Relaxed structures: Cs2PbClF6

In Cs2PbClF6, every Cs atom was replaced by Na, K or Rb. Each began in the structure of Cs2PbClF6, and the atoms and the lattice relaxed within its symmetry.

Cs2PbClF6 (Fm-3m), unstable to distortion according to a learned potential, relaxed in r2SCAN (VASP):
{"group": "Fm-3m", "cell": {"a": 9.678}, "sites": [["Cl", "4a", 0, 0, 0], ["Cs", "8c", 0.25, 0.25, 0.25], ["F", "24e", 0, 0, 0.2851], ["Pb", "4b", 0, 0, 0.5]]}

Cs2PbClF6 (Fm-3m), unstable to distortion according to a learned potential, relaxed in PBEsol (ABINIT):
{"group": "Fm-3m", "cell": {"a": 9.639}, "sites": [["Cl", "4a", 0, 0, 0], ["Cs", "8c", 0.25, 0.25, 0.25], ["F", "24e", 0, 0, 0.2829], ["Pb", "4b", 0, 0, 0.5]]}

Cs2PbClF6 (Fm-3m), unstable to distortion according to a learned potential, relaxed in LDA (Quantum ESPRESSO):
{"group": "Fm-3m", "cell": {"a": 9.31}, "sites": [["Cl", "4a", 0, 0, 0], ["Cs", "8c", 0.25, 0.25, 0.25], ["F", "24e", 0, 0, 0.2777], ["Pb", "4b", 0, 0, 0.5]]}

Na2PbClF6 (Fm-3m), unstable to distortion according to a learned potential, relaxed in PBEsol (ABINIT):
{"group": "Fm-3m", "cell": {"a": 9.368}, "sites": [["Cl", "4a", 0, 0, 0], ["F", "24e", 0, 0, 0.2765], ["Na", "8c", 0.25, 0.25, 0.25], ["Pb", "4b", 0, 0, 0.5]]}

K2PbClF6 (Fm-3m), unstable to distortion according to a learned potential, relaxed in PBEsol (ABINIT):
{"group": "Fm-3m", "cell": {"a": 9.46}, "sites": [["Cl", "4a", 0, 0, 0], ["F", "24e", 0, 0, 0.2787], ["K", "8c", 0.25, 0.25, 0.25], ["Pb", "4b", 0, 0, 0.5]]}

Rb2PbClF6 (Fm-3m), unstable to distortion according to a learned potential, relaxed in PBEsol (ABINIT):
{"group": "Fm-3m", "cell": {"a": 9.528}, "sites": [["Cl", "4a", 0, 0, 0], ["F", "24e", 0, 0, 0.2804], ["Pb", "4b", 0, 0, 0.5], ["Rb", "8c", 0.25, 0.25, 0.25]]}

Rb2PbClF6 (Fm-3m), unstable to distortion according to a learned potential, relaxed in LDA (Quantum ESPRESSO):
{"group": "Fm-3m", "cell": {"a": 9.207}, "sites": [["Cl", "4a", 0, 0, 0], ["F", "24e", 0, 0, 0.2752], ["Pb", "4b", 0, 0, 0.5], ["Rb", "8c", 0.25, 0.25, 0.25]]}

Rb2PbClF6 (Fm-3m), held on the lattice of Cs2PbClF6, relaxed in r2SCAN (VASP):
{"group": "Fm-3m", "cell": {"a": 9.678}, "sites": [["Cl", "4a", 0, 0, 0], ["F", "24e", 0, 0, 0.285], ["Pb", "4b", 0, 0, 0.5], ["Rb", "8c", 0.25, 0.25, 0.25]]}

Rb2PbClF6 (Fm-3m), held on the lattice of Cs2PbClF6, relaxed in PBEsol (ABINIT):
{"group": "Fm-3m", "cell": {"a": 9.638}, "sites": [["Cl", "4a", 0, 0, 0], ["F", "24e", 0, 0, 0.2827], ["Pb", "4b", 0, 0, 0.5], ["Rb", "8c", 0.25, 0.25, 0.25]]}
